Relaxed structures: LiMo3Se6

In LiMo3Se6, every Se atom was replaced by S or Te. Each began in the structure of LiMo3Se6, and the atoms and the lattice relaxed within its symmetry.

LiMo3S6 (P-3m1), held on the lattice of LiMo3Se6, relaxed in PBE+D3(BJ) (VASP):
{"group": "P-3m1", "cell": {"a": 3.284, "c": 19.637}, "sites": [["Li", "1b", 0, 0, 0.5], ["Mo", "1a", 0, 0, 0], ["Mo", "2c", 0, 0, 0.3365], ["S", "2d", "1/3", "2/3", 0.0781], ["S", "2d", "1/3", "2/3", 0.417], ["S", "2d", "1/3", "2/3", 0.7412]]}
